Relaxed structures: LaSc2Ga2

In LaSc2Ga2, every Sc atom was replaced by Ti, Lu or Hf. Each began in the structure of LaSc2Ga2, and the atoms and the lattice relaxed within its symmetry.

LaSc2Ga2 (I4/mmm), relaxed in SG4 (VASP):
{"group": "I4/mmm", "cell": {"a": 4.381, "c": 12.214}, "sites": [["Ga", "4e", 0, 0, 0.398], ["La", "2a", 0, 0, 0], ["Sc", "4d", 0, 0.5, 0.25]]}

LaSc2Ga2 (I4/mmm), relaxed in r2SCAN+rVV10 (our DFT code):
{"group": "I4/mmm", "cell": {"a": 4.421, "c": 12.248}, "sites": [["Ga", "4e", 0, 0, 0.3977], ["La", "2a", 0, 0, 0], ["Sc", "4d", 0, 0.5, 0.25]]}

LaSc2Ga2 (I4/mmm), relaxed in AM05 (SIESTA):
{"group": "I4/mmm", "cell": {"a": 4.386, "c": 12.217}, "sites": [["Ga", "4e", 0, 0, 0.3977], ["La", "2a", 0, 0, 0], ["Sc", "4d", 0, 0.5, 0.25]]}

LaTi2Ga2 (I4/mmm), spin-polarized, relaxed in r2SCAN+rVV10 (our DFT code):
{"group": "I4/mmm", "cell": {"a": 4.174, "c": 12.158}, "sites": [["Ga", "4e", 0, 0, 0.3929], ["La", "2a", 0, 0, 0], ["Ti", "4d", 0, 0.5, 0.25]]}

LaTi2Ga2 (I4/mmm), spin-polarized, relaxed in HSE06 (our DFT code) (doubtful):
{"group": "I4/mmm", "cell": {"a": 4.158, "c": 12.415}, "sites": [["Ga", "4e", 0, 0, 0.3946], ["La", "2a", 0, 0, 0], ["Ti", "4d", 0, 0.5, 0.25]]}

LaLu2Ga2 (I4/mmm), relaxed in PBEsol (our DFT code):
{"group": "I4/mmm", "cell": {"a": 4.5, "c": 12.402}, "sites": [["Ga", "4e", 0, 0, 0.4011], ["La", "2a", 0, 0, 0], ["Lu", "4d", 0, 0.5, 0.25]]}

LaLu2Ga2 (I4/mmm), relaxed in r2SCAN+rVV10 (our DFT code):
{"group": "I4/mmm", "cell": {"a": 4.535, "c": 12.484}, "sites": [["Ga", "4e", 0, 0, 0.4012], ["La", "2a", 0, 0, 0], ["Lu", "4d", 0, 0.5, 0.25]]}

LaLu2Ga2 (I4/mmm), relaxed in HSE06 (our DFT code):
{"group": "I4/mmm", "cell": {"a": 4.59, "c": 12.623}, "sites": [["Ga", "4e", 0, 0, 0.4012], ["La", "2a", 0, 0, 0], ["Lu", "4d", 0, 0.5, 0.25]]}

LaHf2Ga2 (I4/mmm), relaxed in r2SCAN (our DFT code):
{"group": "I4/mmm", "cell": {"a": 4.358, "c": 12.286}, "sites": [["Ga", "4e", 0, 0, 0.3961], ["Hf", "4d", 0, 0.5, 0.25], ["La", "2a", 0, 0, 0]]}

LaHf2Ga2 (I4/mmm), relaxed in SG4 (VASP):
{"group": "I4/mmm", "cell": {"a": 4.272, "c": 12.326}, "sites": [["Ga", "4e", 0, 0, 0.3979], ["Hf", "4d", 0, 0.5, 0.25], ["La", "2a", 0, 0, 0]]}

LaHf2Ga2 (I4/mmm), relaxed in r2SCAN+rVV10 (our DFT code):
{"group": "I4/mmm", "cell": {"a": 4.336, "c": 12.256}, "sites": [["Ga", "4e", 0, 0, 0.3965], ["Hf", "4d", 0, 0.5, 0.25], ["La", "2a", 0, 0, 0]]}

LaHf2Ga2 (I4/mmm), relaxed in HSE06 (our DFT code):
{"group": "I4/mmm", "cell": {"a": 4.376, "c": 12.32}, "sites": [["Ga", "4e", 0, 0, 0.396], ["Hf", "4d", 0, 0.5, 0.25], ["La", "2a", 0, 0, 0]]}

LaHf2Ga2 (I4/mmm), relaxed in AM05 (SIESTA):
{"group": "I4/mmm", "cell": {"a": 4.274, "c": 12.35}, "sites": [["Ga", "4e", 0, 0, 0.3975], ["Hf", "4d", 0, 0.5, 0.25], ["La", "2a", 0, 0, 0]]}

LaTi2Ga2 (I4/mmm), held on the lattice of LaSc2Ga2, spin-polarized, relaxed in r2SCAN+rVV10 (our DFT code):
{"group": "I4/mmm", "cell": {"a": 4.421, "c": 12.245}, "sites": [["Ga", "4e", 0, 0, 0.3892], ["La", "2a", 0, 0, 0], ["Ti", "4d", 0, 0.5, 0.25]]}

LaTi2Ga2 (I4/mmm), held on the lattice of LaSc2Ga2, spin-polarized, relaxed in HSE06 (our DFT code) (doubtful):
{"group": "I4/mmm", "cell": {"a": 4.442, "c": 12.337}, "sites": [["Ga", "4e", 0, 0, 0.3907], ["La", "2a", 0, 0, 0], ["Ti", "4d", 0, 0.5, 0.25]]}
